Relaxed structures: MnNiV2O7

A uniaxial stress strained MnNiV2O7 along [001]. Positive strain is tensile. Indices refer to the conventional cell of the ordered crystal (C2). The atoms and the rest of the lattice relaxed, so that the only stress is the imposed one.

MnNiV2O7 (C2), -1.5% uniaxial strain along [001], spin-polarized, not the ground state, relaxed in r2SCAN:
{"group": "C2", "cell": {"a": 6.386, "b": 8.608, "c": 4.9, "beta": 102.38}, "sites": [["Mn", "2a", 0, 0.3058, 0], ["Ni", "2a", 0, 0.6765, 0], ["O", "2b", 0, 0.0363, 0.5], ["O", "4c", 0.0814, 0.4921, 0.2751], ["O", "4c", 0.2059, 0.833, 0.2244], ["O", "4c", 0.2428, 0.1629, 0.185], ["V", "4c", 0.2415, 0.0027, 0.3971]]}

MnNiV2O7 (C2), -1.5% uniaxial strain along [001], spin-polarized, not the ground state, relaxed in PBEsol:
{"group": "C2", "cell": {"a": 6.23, "b": 8.523, "c": 4.933, "beta": 102.2}, "sites": [["Mn", "2a", 0, 0.3091, 0], ["Ni", "2a", 0, 0.675, 0], ["O", "2b", 0, 0.042, 0.5], ["O", "4c", 0.0738, 0.4897, 0.2736], ["O", "4c", 0.1942, 0.83, 0.2277], ["O", "4c", 0.2358, 0.1644, 0.1719], ["V", "4c", 0.2442, 0.0028, 0.392]]}

MnNiV2O7 (C2), -1.5% uniaxial strain along [001], spin-polarized, not the ground state, relaxed in HSE06 (doubtful: it relaxed to a cell whose proportions differ from the given one's by over 8%):
{"group": "C2", "cell": {"a": 6.874, "b": 8.457, "c": 4.836, "beta": 105.1}, "sites": [["Mn", "2a", 0, 0.2956, 0], ["Ni", "2a", 0, 0.6689, 0], ["O", "2b", 0, 0.0711, 0.5], ["O", "4c", 0.1011, 0.4857, 0.2778], ["O", "4c", 0.1749, 0.8365, 0.2445], ["O", "4c", 0.2499, 0.1524, 0.1759], ["V", "4c", 0.218, 0.0077, 0.4066]]}

MnNiV2O7 (C2), -3% uniaxial strain along [001], spin-polarized, not the ground state, relaxed in r2SCAN:
{"group": "C2", "cell": {"a": 6.433, "b": 8.659, "c": 4.826, "beta": 102.39}, "sites": [["Mn", "2a", 0, 0.3044, 0], ["Ni", "2a", 0, 0.6769, 0], ["O", "2b", 0, 0.0373, 0.5], ["O", "4c", 0.0827, 0.4921, 0.2731], ["O", "4c", 0.2061, 0.8336, 0.2237], ["O", "4c", 0.2438, 0.1623, 0.1845], ["V", "4c", 0.24, 0.0027, 0.3976]]}

MnNiV2O7 (C2), -3% uniaxial strain along [001], spin-polarized, not the ground state, relaxed in PBEsol:
{"group": "C2", "cell": {"a": 6.249, "b": 8.598, "c": 4.858, "beta": 101.9}, "sites": [["Mn", "2a", 0, 0.3082, 0], ["Ni", "2a", 0, 0.6766, 0], ["O", "2b", 0, 0.037, 0.5], ["O", "4c", 0.0748, 0.4911, 0.2713], ["O", "4c", 0.1999, 0.8308, 0.2234], ["O", "4c", 0.2365, 0.1648, 0.1752], ["V", "4c", 0.245, 0.0024, 0.3921]]}

MnNiV2O7 (C2), -3% uniaxial strain along [001], spin-polarized, not the ground state, relaxed in HSE06 (doubtful: it relaxed to a cell whose proportions differ from the given one's by over 8%):
{"group": "C2", "cell": {"a": 6.942, "b": 8.471, "c": 4.763, "beta": 104.99}, "sites": [["Mn", "2a", 0, 0.2938, 0], ["Ni", "2a", 0, 0.6684, 0], ["O", "2b", 0, 0.0752, 0.5], ["O", "4c", 0.1034, 0.485, 0.2766], ["O", "4c", 0.1713, 0.8368, 0.2453], ["O", "4c", 0.2499, 0.1513, 0.173], ["V", "4c", 0.2155, 0.0081, 0.4072]]}

MnNiV2O7 (C2), -4.5% uniaxial strain along [001], spin-polarized, not the ground state, relaxed in r2SCAN:
{"group": "C2", "cell": {"a": 6.535, "b": 8.671, "c": 4.752, "beta": 102.81}, "sites": [["Mn", "2a", 0, 0.3017, 0], ["Ni", "2a", 0, 0.6757, 0], ["O", "2b", 0, 0.0449, 0.5], ["O", "4c", 0.0861, 0.4905, 0.2716], ["O", "4c", 0.201, 0.8342, 0.2261], ["O", "4c", 0.2459, 0.1608, 0.181], ["V", "4c", 0.2352, 0.0034, 0.3992]]}

MnNiV2O7 (C2), -4.5% uniaxial strain along [001], spin-polarized, not the ground state, relaxed in PBEsol:
{"group": "C2", "cell": {"a": 6.269, "b": 8.674, "c": 4.783, "beta": 101.66}, "sites": [["Mn", "2a", 0, 0.3073, 0], ["Ni", "2a", 0, 0.678, 0], ["O", "2b", 0, 0.0333, 0.5], ["O", "4c", 0.0757, 0.4922, 0.2692], ["O", "4c", 0.2043, 0.8315, 0.2198], ["O", "4c", 0.237, 0.1649, 0.1775], ["V", "4c", 0.2454, 0.0021, 0.392]]}

MnNiV2O7 (C2), -4.5% uniaxial strain along [001], spin-polarized, not the ground state, relaxed in HSE06 (doubtful: it relaxed to a cell whose proportions differ from the given one's by over 8%):
{"group": "C2", "cell": {"a": 7.013, "b": 8.473, "c": 4.689, "beta": 104.88}, "sites": [["Mn", "2a", 0, 0.2915, 0], ["Ni", "2a", 0, 0.6674, 0], ["O", "2b", 0, 0.082, 0.5], ["O", "4c", 0.1051, 0.4838, 0.2764], ["O", "4c", 0.1645, 0.8372, 0.2478], ["O", "4c", 0.2496, 0.1496, 0.1683], ["V", "4c", 0.2126, 0.0089, 0.4081]]}

MnNiV2O7 (C2), -4.5% uniaxial strain along [001], other dimensions held, spin-polarized, not the ground state, relaxed in r2SCAN:
{"group": "C2", "cell": {"a": 6.332, "b": 8.556, "c": 4.751, "beta": 101.87}, "sites": [["Mn", "2a", 0, 0.3026, 0], ["Ni", "2a", 0, 0.6779, 0], ["O", "2b", 0, 0.0413, 0.5], ["O", "4c", 0.0798, 0.491, 0.2698], ["O", "4c", 0.2052, 0.8308, 0.2265], ["O", "4c", 0.2445, 0.1648, 0.1846], ["V", "4c", 0.2429, 0.0025, 0.398]]}

MnNiV2O7 (C2), -4.5% uniaxial strain along [001], other dimensions held, spin-polarized, not the ground state, relaxed in PBEsol:
{"group": "C2", "cell": {"a": 6.194, "b": 8.451, "c": 4.783, "beta": 101.94}, "sites": [["Mn", "2a", 0, 0.3058, 0], ["Ni", "2a", 0, 0.6731, 0], ["O", "2b", 0, 0.0631, 0.5], ["O", "4c", 0.0713, 0.486, 0.2699], ["O", "4c", 0.1766, 0.8276, 0.2442], ["O", "4c", 0.2339, 0.1617, 0.1555], ["V", "4c", 0.2409, 0.0036, 0.3933]]}

MnNiV2O7 (C2), -4.5% uniaxial strain along [001], other dimensions held, spin-polarized, not the ground state, relaxed in HSE06 (doubtful: it relaxed to a cell whose proportions differ from the given one's by over 8%):
{"group": "C2", "cell": {"a": 6.795, "b": 8.444, "c": 4.688, "beta": 104.66}, "sites": [["Mn", "2a", 0, 0.292, 0], ["Ni", "2a", 0, 0.6683, 0], ["O", "2b", 0, 0.0804, 0.5], ["O", "4c", 0.0997, 0.4833, 0.2753], ["O", "4c", 0.17, 0.836, 0.2459], ["O", "4c", 0.2484, 0.6523, 0.8305], ["V", "4c", 0.2176, 0.0081, 0.4062]]}
